Relaxed structures: YSc2Ga3N6

In YSc2Ga3N6, one Ga atom in 9 (site 1 of 2) was replaced by Al or Ge. All runs used one cell of 36 atoms, in which the atoms and the lattice relaxed.

YSc2Ga3N6 (C2/m), relaxed in r2SCAN+rVV10:
{"group": "C2/m", "cell": {"a": 5.458, "b": 9.556, "c": 5.294, "beta": 109.31}, "sites": [["Ga", "2a", 0, 0, 0], ["Ga", "4g", 0, 0.3272, 0], ["N", "4i", 0.241, 0, 0.7698], ["N", "8j", 0.2424, 0.1732, 0.2379], ["Sc", "4h", 0, 0.1666, 0.5], ["Y", "2d", 0, 0.5, 0.5]]}

YSc2Ga3N6 (C2/m), relaxed in HSE06:
{"group": "C2/m", "cell": {"a": 5.449, "b": 9.556, "c": 5.292, "beta": 109.13}, "sites": [["Ga", "2a", 0, 0, 0], ["Ga", "4g", 0, 0.3269, 0], ["N", "4i", 0.2403, 0, 0.7691], ["N", "8j", 0.2433, 0.1732, 0.2383], ["Sc", "4h", 0, 0.1666, 0.5], ["Y", "2d", 0, 0.5, 0.5]]}

Al substituting for Ga (site 1 of 2) in YSc2Ga3N6 (C2/m), 1 in 9, relaxed in r2SCAN:
36
Lattice="0.9488 -4.7829 5.0145 0.9488 4.7829 5.0145 -7.2247 0 4.9478" pbc="T T T"
Sc -0.888 -1.593 2.496
Sc -0.888 1.59 2.496
N 0.044 -3.124 3.813
N -5.48 -0.037 3.822
N -2.679 1.651 3.793
N 0.05 3.122 3.818
N -0.065 -0.008 3.853
Ga -1.79 -3.113 4.981
Ga 0.947 -1.662 5.018
Ga -7.208 -0.012 4.957
Ga -1.793 -0.012 4.983
Ga -1.774 3.121 4.989
N -3.621 -3.092 6.149
N -3.521 -0.037 6.118
N -0.877 -1.661 6.188
N -0.871 1.659 6.194
N -3.596 3.119 6.163
Sc -5.387 -3.186 7.476
Sc -2.669 -1.592 7.491
Y -5.387 0.007 7.491
Y 0.061 -0.002 7.511
Sc -2.664 1.597 7.479
N -4.456 -1.664 8.792
N -1.834 0.004 8.845
N -4.43 1.691 8.805
N -1.771 3.13 8.815
Ga -3.551 -3.14 9.984
Ga -3.551 0.027 9.984
Ga -6.262 1.67 9.973
Al -3.551 3.133 9.984
N -5.269 0.004 11.124
N -5.373 -3.132 11.162
N 0.187 -0.008 11.169
N -5.331 3.13 11.154
Sc -4.434 -1.592 12.478
Y -1.716 0.007 12.478

Al substituting for Ga (site 1 of 2) in YSc2Ga3N6 (C2/m), 1 in 9, relaxed in PBEsol:
36
Lattice="0.9395 -4.7646 4.9804 0.9395 4.7646 4.9804 -7.225 0 4.9276" pbc="T T T"
Sc -0.891 -1.589 2.481
Sc -0.891 1.586 2.481
N 0.042 -3.113 3.782
N -5.473 -0.038 3.802
N -0.066 -0.007 3.825
N -2.678 1.643 3.766
N 0.048 3.111 3.786
Ga -7.208 -0.011 4.936
Ga -1.796 -3.111 4.952
Ga 0.938 -1.645 4.984
Ga -1.799 -0.011 4.954
Ga -1.78 3.119 4.959
N -3.631 -3.081 6.123
N -3.534 -0.038 6.088
N -3.607 3.108 6.134
N -0.89 -1.654 6.157
N -0.885 1.652 6.161
Sc -5.393 -3.172 7.437
Sc -2.678 -1.587 7.447
Sc -2.674 1.592 7.434
Sc -5.389 3.177 7.424
Y -5.394 0.008 7.453
Y 0.049 -0.001 7.462
N -4.461 -1.656 8.736
N -4.436 1.684 8.747
N -1.841 0.004 8.787
N -1.781 3.119 8.754
Ga -3.564 -3.138 9.926
Ga -3.564 0.025 9.926
Ga -6.271 1.654 9.919
Al -3.564 3.132 9.926
N -5.389 -3.121 11.105
N -5.287 0.004 11.064
N 0.163 -0.007 11.099
N -5.347 3.119 11.098
Y -1.734 0.008 12.398

Al substituting for Ga (site 1 of 2) in YSc2Ga3N6 (C2/m), 1 in 9, relaxed in r2SCAN+rVV10:
36
Lattice="0.9392 -4.7664 5.0009 0.9392 4.7664 5.0009 -7.2267 0 4.9485" pbc="T T T"
Sc -0.891 -1.588 2.492
Sc -0.891 1.586 2.492
N 0.042 -3.114 3.805
N -5.477 -0.036 3.824
N -0.067 -0.007 3.846
N -2.679 1.645 3.789
N 0.047 3.112 3.809
Ga -1.797 -3.108 4.973
Ga 0.937 -1.65 5.004
Ga -7.21 -0.01 4.957
Ga -1.799 -0.01 4.975
Ga -1.781 3.117 4.98
N -3.632 -3.082 6.142
N -3.532 -0.036 6.108
N -0.891 -1.655 6.175
N -0.886 1.653 6.18
N -3.608 3.11 6.153
Sc -5.395 -3.175 7.467
Sc -2.679 -1.587 7.477
Y -5.395 0.007 7.482
Y 0.048 -0.001 7.493
Sc -2.675 1.592 7.465
Sc -5.391 3.18 7.455
N -4.463 -1.657 8.779
N -1.843 0.003 8.83
N -4.438 1.684 8.791
N -1.781 3.12 8.798
Ga -3.565 -3.135 9.967
Ga -3.565 0.023 9.967
Ga -6.274 1.658 9.959
Al -3.565 3.126 9.967
N -5.391 -3.122 11.144
N -5.288 0.003 11.104
N 0.162 -0.007 11.139
N -5.35 3.12 11.136
Y -1.736 0.007 12.452

Al substituting for Ga (site 1 of 2) in YSc2Ga3N6 (C2/m), 1 in 9, relaxed in HSE06:
36
Lattice="0.9429 -4.7653 5.0046 0.9429 4.7653 5.0046 -7.2117 0 4.9441" pbc="T T T"
Sc -0.888 -1.588 2.492
Sc -0.888 1.585 2.492
N 0.043 -3.114 3.804
N -5.469 -0.034 3.817
N -0.063 -0.007 3.844
N -2.675 1.645 3.786
N 0.048 3.112 3.81
Ga -1.789 -3.107 4.975
Ga 0.941 -1.651 5.007
Ga -7.196 -0.011 4.952
Ga -1.791 -0.011 4.977
Ga -1.774 3.114 4.982
N -3.617 -3.085 6.143
N -3.518 -0.034 6.111
N -0.88 -1.653 6.179
N -0.875 1.652 6.185
N -3.593 3.11 6.156
Sc -5.38 -3.174 7.464
Sc -2.668 -1.586 7.478
Y -5.38 0.006 7.477
Y 0.055 -0.001 7.497
Sc -2.664 1.592 7.469
Sc -5.376 3.179 7.455
N -4.451 -1.655 8.777
N -1.833 0.003 8.828
N -4.427 1.681 8.79
N -1.77 3.119 8.799
Ga -3.551 -3.131 9.969
Ga -3.551 0.024 9.969
Ga -6.255 1.658 9.958
Al -3.551 3.123 9.969
N -5.37 -3.121 11.147
N -5.268 0.003 11.109
N 0.174 -0.007 11.15
N -5.331 3.119 11.139
Y -1.722 0.006 12.461

Ge substituting for Ga (site 1 of 2) in YSc2Ga3N6 (C2/m), 1 in 9, relaxed in r2SCAN:
36
Lattice="0.9392 -4.757 5.0447 0.9392 4.757 5.0447 -7.2377 0 4.994" pbc="T T T"
Sc -0.893 -1.577 2.514
Sc -0.893 1.584 2.514
N 0.043 -3.104 3.846
N -2.68 1.634 3.833
N -5.477 -0.05 3.876
N -0.059 -0.006 3.888
N 0.052 3.108 3.853
Ga -1.773 -3.12 5.015
Ga -7.234 -0.007 5.004
Ga -1.791 -0.007 5.018
Ga -1.775 3.114 5.017
Ga 0.928 -1.643 5.056
Ga 0.925 1.637 5.058
N -3.548 -0.05 6.146
N -3.651 -3.054 6.187
N -0.9 -1.649 6.22
N -0.89 1.653 6.226
Sc -2.673 1.59 7.508
Sc -5.412 -3.167 7.558
Sc -2.669 -1.581 7.566
Y -5.402 0.016 7.565
Y 0.046 -0.002 7.559
N -4.463 -1.649 8.871
N -1.84 0.014 8.922
N -4.434 1.703 8.88
N -1.791 3.115 8.887
Ga -3.573 -3.124 10.056
Ga -3.573 -0.033 10.056
Ge -3.573 3.111 10.056
N -5.405 -3.123 11.233
N -2.682 -1.649 11.241
N -5.306 0.014 11.19
N 0.151 -0.006 11.229
N -5.354 3.115 11.224
Sc -4.476 -1.581 12.545
Y -1.744 0.016 12.546

Ge substituting for Ga (site 1 of 2) in YSc2Ga3N6 (C2/m), 1 in 9, relaxed in PBEsol:
36
Lattice="0.9343 -4.7414 5.0131 0.9343 4.7414 5.0131 -7.2289 0 4.9682" pbc="T T T"
Sc -0.893 -1.572 2.499
Sc -0.893 1.579 2.499
N 0.042 -3.095 3.817
N -2.676 1.626 3.804
N 0.053 3.098 3.821
N -5.465 -0.053 3.85
N -0.06 -0.008 3.859
Ga -1.775 -3.113 4.985
Ga 0.923 -1.631 5.025
Ga -7.225 -0.007 4.978
Ga -1.79 -0.007 4.988
Ga 0.922 1.629 5.027
Ga -1.775 3.11 4.986
N -3.55 -0.053 6.116
N -3.651 -3.045 6.159
N -0.906 -1.643 6.19
N -0.895 1.647 6.194
Sc -5.408 -3.157 7.521
Sc -2.67 -1.577 7.527
Y -5.399 0.015 7.527
Y 0.041 -0.002 7.512
Sc -2.674 1.584 7.458
N -4.461 -1.644 8.814
N -4.43 1.696 8.821
N -1.793 3.105 8.824
N -1.84 0.015 8.861
Ga -3.574 -3.121 9.996
Ga -3.574 -0.023 9.996
Ge -3.574 3.112 9.996
N -5.307 0.015 11.132
N -5.405 -3.116 11.175
N -2.687 -1.644 11.179
N 0.142 -0.008 11.165
N -5.354 3.105 11.168
Sc -4.478 -1.577 12.465
Y -1.749 0.015 12.466

Ge substituting for Ga (site 1 of 2) in YSc2Ga3N6 (C2/m), 1 in 9, relaxed in r2SCAN+rVV10:
36
Lattice="0.9341 -4.7431 5.0312 0.9341 4.7431 5.0312 -7.2305 0 4.9867" pbc="T T T"
Ga 0.002 -0.008 0.009
Sc -0.894 -1.572 2.508
Sc -0.894 1.58 2.508
N 0.042 -3.096 3.837
N -2.677 1.629 3.825
N 0.052 3.1 3.844
N -5.467 -0.051 3.873
N -0.06 -0.006 3.879
Ga -1.774 -3.113 5.004
Ga 0.924 -1.636 5.042
Ga -1.79 -0.008 5.007
Ga 0.92 1.63 5.044
Ga -1.777 3.107 5.006
N -3.551 -0.051 6.13
N -3.652 -3.047 6.172
N -0.906 -1.643 6.204
N -0.896 1.647 6.21
Sc -5.41 -3.158 7.542
Y 0.04 -0.002 7.539
Sc -2.674 1.585 7.492
Sc -2.672 -1.576 7.551
Y -5.4 0.016 7.551
N -4.462 -1.644 8.851
N -1.842 0.014 8.899
N -4.432 1.696 8.862
N -1.793 3.107 8.866
Ga -3.575 -3.119 10.033
Ga -3.575 -0.026 10.033
Ge -3.575 3.108 10.033
N -5.407 -3.114 11.209
N -2.688 -1.644 11.214
N -5.308 0.014 11.166
N 0.141 -0.006 11.2
N -5.357 3.107 11.199
Sc -4.478 -1.576 12.514
Y -1.75 0.016 12.515

Ge substituting for Ga (site 1 of 2) in YSc2Ga3N6 (C2/m), 1 in 9, relaxed in HSE06:
36
Lattice="0.9278 -4.7399 5.0335 0.9278 4.7399 5.0335 -7.2248 0 4.9969" pbc="T T T"
Sc -0.895 -1.571 2.511
Sc -0.895 1.58 2.511
N 0.035 -3.094 3.837
N -2.679 1.627 3.827
N 0.047 3.098 3.844
N -5.462 -0.052 3.879
N -0.066 -0.006 3.877
Ga -1.776 -3.111 5.008
Ga 0.918 -1.635 5.042
Ga -7.221 -0.007 5.006
Ga -1.793 -0.007 5.012
Ga 0.914 1.629 5.046
Ga -1.78 3.105 5.012
N -3.553 -0.052 6.139
N -3.653 -3.045 6.18
N -0.908 -1.642 6.21
N -0.897 1.646 6.218
Sc -5.409 -3.155 7.547
Y 0.033 -0.003 7.544
Sc -2.678 1.585 7.504
Sc -2.676 -1.575 7.556
Y -5.399 0.015 7.559
N -4.467 -1.643 8.859
N -1.85 0.013 8.903
N -4.433 1.695 8.871
N -1.807 3.105 8.872
Ga -3.579 -3.118 10.043
Ga -3.579 -0.025 10.043
Ge -3.579 3.107 10.043
N -5.408 -3.112 11.225
N -2.692 -1.643 11.226
N -5.309 0.013 11.182
N 0.132 -0.006 11.211
N -5.351 3.105 11.213
Sc -4.483 -1.575 12.529
Y -1.759 0.015 12.526
